Relaxed structures: WMoO4

Hydrostatic pressure was applied to WMoO4. The atoms and the lattice relaxed at each pressure.

WMoO4 (Cm), relaxed in LDA (SIESTA):
{"group": "Cm", "cell": {"a": 9.758, "b": 2.79, "c": 4.833, "beta": 99.53}, "sites": [["Mo", "2a", 0.001, 0, 0.002], ["O", "2a", 0.1274, 0, 0.7063], ["O", "2a", 0.1277, 0.5, 0.2123], ["O", "2a", 0.3743, 0, 0.1277], ["O", "2a", 0.3746, 0.5, 0.6217], ["W", "2a", 0.0011, 0.5, 0.4987]]}

WMoO4 (Cm), at 1.5 GPa, relaxed in PBE+D3(BJ) (VASP):
{"group": "Cm", "cell": {"a": 9.888, "b": 2.819, "c": 4.884, "beta": 99.48}, "sites": [["Mo", "2a", 0.499, 0.5, 0.9979], ["O", "2a", 0.1252, 0, 0.3775], ["O", "2a", 0.1253, 0.5, 0.8727], ["O", "2a", 0.3727, 0.5, 0.2932], ["O", "2a", 0.3727, 0, 0.7886], ["W", "2a", 0.499, 0, 0.5014]]}

WMoO4 (Cm), at 1.5 GPa, relaxed in LDA (SIESTA):
{"group": "Cm", "cell": {"a": 9.592, "b": 2.786, "c": 4.826, "beta": 99.63}, "sites": [["Mo", "2a", 0.499, 0.5, 0.998], ["O", "2a", 0.1276, 0, 0.3787], ["O", "2a", 0.1279, 0.5, 0.8729], ["O", "2a", 0.3701, 0, 0.7873], ["O", "2a", 0.3704, 0.5, 0.293], ["W", "2a", 0.4989, 0, 0.5013]]}

WMoO4 (Cm), at 3 GPa, relaxed in PBE+D3(BJ) (VASP):
{"group": "Cm", "cell": {"a": 9.746, "b": 2.815, "c": 4.875, "beta": 99.61}, "sites": [["Mo", "2a", 0.499, 0.5, 0.998], ["O", "2a", 0.127, 0, 0.3781], ["O", "2a", 0.1271, 0.5, 0.8734], ["O", "2a", 0.3709, 0.5, 0.2924], ["O", "2a", 0.3709, 0, 0.788], ["W", "2a", 0.4989, 0, 0.5013]]}

WMoO4 (Cm), at 3 GPa, relaxed in LDA (SIESTA):
{"group": "Cm", "cell": {"a": 9.475, "b": 2.782, "c": 4.819, "beta": 99.75}, "sites": [["Mo", "2a", 0.499, 0.5, 0.998], ["O", "2a", 0.1292, 0, 0.3792], ["O", "2a", 0.1295, 0.5, 0.8736], ["O", "2a", 0.3685, 0, 0.7868], ["O", "2a", 0.3687, 0.5, 0.2924], ["W", "2a", 0.4989, 0, 0.5012]]}

WMoO4 (Cm), at 4.5 GPa, relaxed in PBE+D3(BJ) (VASP):
{"group": "Cm", "cell": {"a": 9.627, "b": 2.81, "c": 4.868, "beta": 99.71}, "sites": [["Mo", "2a", 0.001, 0, 0.002], ["O", "2a", 0.1307, 0.5, 0.2123], ["O", "2a", 0.1307, 0, 0.7081], ["O", "2a", 0.3713, 0, 0.126], ["O", "2a", 0.3714, 0.5, 0.6215], ["W", "2a", 0.0011, 0.5, 0.4987]]}

WMoO4 (Cm), at 4.5 GPa, relaxed in LDA (SIESTA):
{"group": "Cm", "cell": {"a": 9.382, "b": 2.779, "c": 4.812, "beta": 99.84}, "sites": [["Mo", "2a", 0.499, 0.5, 0.9981], ["O", "2a", 0.1304, 0, 0.3796], ["O", "2a", 0.1308, 0.5, 0.8741], ["O", "2a", 0.3672, 0, 0.7865], ["O", "2a", 0.3674, 0.5, 0.2918], ["W", "2a", 0.4989, 0, 0.5012]]}
